Relaxed structures: Zr2Sn

Films of Zr2Sn with (001) faces were cut to different thicknesses. Each has the bulk's composition, and bare surfaces. The in-plane lattice was held at the bulk's, and all atoms relaxed.

The (001) surface of Zr2Sn (Pnma), 4.6 Å film, relaxed in r2SCAN:
6
Lattice="5.9999 0 0 0 4.844 0 0 0 16.5822" pbc="T T F"
Sn 4.758 3.633 6.514
Zr 0.561 1.211 7.178
Zr 3.741 1.211 8.115
Zr 2.259 3.633 8.467
Zr 5.439 3.633 9.404
Sn 1.242 1.211 10.068

The (001) surface of Zr2Sn (Pnma), 4.6 Å film, relaxed in PBEsol:
6
Lattice="5.9259 0 0 0 4.8039 0 0 0 16.5822" pbc="T T F"
Sn 4.691 3.603 6.509
Zr 0.561 1.201 7.203
Zr 3.711 1.201 8.13
Zr 2.215 3.603 8.452
Zr 5.365 3.603 9.379
Sn 1.235 1.201 10.073

The (001) surface of Zr2Sn (Pnma), 9.1 Å film, relaxed in r2SCAN:
12
Lattice="5.9999 0 0 0 4.844 0 0 0 21.1396" pbc="T T F"
Zr 0.654 1.211 6.766
Sn 4.967 3.633 6.943
Zr 2.058 3.633 7.999
Zr 3.846 1.211 8.451
Sn 1.097 1.211 9.649
Zr 5.378 3.633 10.032
Zr 2.378 3.633 11.107
Sn 4.097 1.211 11.491
Zr 0.846 1.211 12.688
Zr 5.058 3.633 13.141
Sn 1.967 3.633 14.197
Zr 3.654 1.211 14.374

The (001) surface of Zr2Sn (Pnma), 9.1 Å film, relaxed in PBEsol:
12
Lattice="5.9259 0 0 0 4.8039 0 0 0 21.1396" pbc="T T F"
Zr 0.688 1.201 6.806
Sn 4.907 3.603 6.976
Zr 2.035 3.603 8.043
Zr 3.795 1.201 8.47
Sn 1.062 1.201 9.668
Zr 5.29 3.603 10.033
Zr 2.327 3.603 11.106
Sn 4.025 1.201 11.472
Zr 0.832 1.201 12.669
Zr 4.998 3.603 13.096
Sn 1.944 3.603 14.163
Zr 3.651 1.201 14.334

The (001) surface of Zr2Sn (Pnma), 13.7 Å film, relaxed in r2SCAN:
18
Lattice="5.9999 0 0 0 4.844 0 0 0 25.697" pbc="T T F"
Zr 0.638 1.211 6.715
Sn 4.951 3.633 6.913
Zr 2.053 3.633 7.953
Zr 3.836 1.211 8.443
Sn 1.06 1.211 9.579
Zr 5.34 3.633 10.012
Zr 2.366 3.633 11.063
Sn 4.076 1.211 11.562
Zr 0.924 1.211 12.55
Zr 5.076 3.633 13.147
Sn 1.924 3.633 14.135
Zr 3.634 1.211 14.634
Zr 0.66 1.211 15.685
Sn 4.94 3.633 16.118
Zr 2.163 3.633 17.254
Zr 3.947 1.211 17.744
Sn 1.049 1.211 18.784
Zr 5.362 3.633 18.982

The (001) surface of Zr2Sn (Pnma), 13.7 Å film, relaxed in PBEsol:
18
Lattice="5.9259 0 0 0 4.8039 0 0 0 25.697" pbc="T T F"
Zr 0.669 1.201 6.782
Sn 4.888 3.603 6.973
Zr 2.026 3.603 8.023
Zr 3.779 1.201 8.486
Sn 1.023 1.201 9.626
Zr 5.25 3.603 10.037
Zr 2.318 3.603 11.084
Sn 4.013 1.201 11.571
Zr 0.911 1.201 12.562
Zr 5.015 3.603 13.135
Sn 1.913 3.603 14.126
Zr 3.607 1.201 14.613
Zr 0.676 1.201 15.66
Sn 4.903 3.603 16.071
Zr 2.146 3.603 17.211
Zr 3.899 1.201 17.674
Sn 1.038 1.201 18.724
Zr 5.257 3.603 18.915

The (001) surface of Zr2Sn (Pnma), 18.2 Å film, relaxed in r2SCAN:
24
Lattice="5.9999 0 0 0 4.844 0 0 0 30.2544" pbc="T T F"
Zr 0.648 1.211 6.683
Sn 4.96 3.633 6.887
Zr 2.061 3.633 7.923
Zr 3.844 1.211 8.418
Sn 1.063 1.211 9.547
Zr 5.348 3.633 9.993
Zr 2.371 3.633 11.027
Sn 4.077 1.211 11.543
Zr 0.923 1.211 12.518
Zr 5.09 3.633 13.142
Sn 1.953 3.633 14.074
Zr 3.663 1.211 14.618
Zr 0.663 1.211 15.637
Sn 4.953 3.633 16.18
Zr 2.09 3.633 17.113
Zr 3.923 1.211 17.737
Sn 1.077 1.211 18.711
Zr 5.371 3.633 19.227
Zr 2.348 3.633 20.261
Sn 4.063 1.211 20.707
Zr 0.844 1.211 21.836
Zr 5.061 3.633 22.331
Sn 1.96 3.633 23.367
Zr 3.648 1.211 23.571

The (001) surface of Zr2Sn (Pnma), 18.2 Å film, relaxed in PBEsol:
24
Lattice="5.9259 0 0 0 4.8039 0 0 0 30.2544" pbc="T T F"
Zr 0.684 1.201 6.775
Sn 4.899 3.603 6.976
Zr 2.037 3.603 8.02
Zr 3.791 1.201 8.49
Sn 1.029 1.201 9.619
Zr 5.26 3.603 10.046
Zr 2.326 3.603 11.076
Sn 4.017 1.201 11.579
Zr 0.912 1.201 12.556
Zr 5.029 3.603 13.158
Sn 1.94 3.603 14.091
Zr 3.632 1.201 14.619
Zr 0.67 1.201 15.635
Sn 4.902 3.603 16.163
Zr 2.066 3.603 17.097
Zr 3.875 1.201 17.698
Sn 1.054 1.201 18.676
Zr 5.289 3.603 19.178
Zr 2.297 3.603 20.209
Sn 3.992 1.201 20.635
Zr 0.828 1.201 21.764
Zr 5 3.603 22.234
Sn 1.936 3.603 23.279
Zr 3.647 1.201 23.479
